Relaxed structures: Ti2AlN

The amount of Zn in Ti2AlN was varied, by putting it in place of one Al atom in cells of 32 and 16 atoms. In each cell the atoms and the lattice relaxed.

Zn substituting for Al in Ti2AlN (P63/mmc), 12.5% Zn, relaxed in PBEsol (Quantum ESPRESSO):
{"group": "P-6m2", "cell": {"a": 5.932, "c": 13.505}, "sites": [["Al", "1e", "2/3", "1/3", 0], ["Al", "3j", 0.1665, 0.333, 0], ["Al", "3k", 0.5008, 0.0016, 0.5], ["N", "2h", "1/3", "2/3", 0.2511], ["N", "6n", 0.3336, 0.1668, 0.2504], ["Ti", "2g", 0, 0, 0.1656], ["Ti", "2i", "2/3", "1/3", 0.3346], ["Ti", "6n", 0.0002, 0.5001, 0.1651], ["Ti", "6n", 0.1664, 0.3329, 0.335], ["Zn", "1b", 0, 0, 0.5]]}

Zn substituting for Al in Ti2AlN (P63/mmc), 25% Zn, relaxed in PBEsol (Quantum ESPRESSO):
16
Lattice="2.9676 0 0 -1.4838 2.57 0 0 0 26.9083" pbc="T T T"
N 0 0 0.018
Ti 0 1.713 1.169
Al 1.484 0.857 3.396
Ti 0 1.713 5.628
N 0 0 6.78
Ti 1.484 0.857 7.9
Zn 0 1.713 10.091
Ti 1.484 0.857 12.281
N 0 0 13.401
Ti 0 1.713 14.553
Al 1.484 0.857 16.785
Ti 0 1.713 19.012
N 0 0 20.163
Ti 1.484 0.857 21.312
Al 0 1.713 23.545
Ti 1.484 0.857 25.777
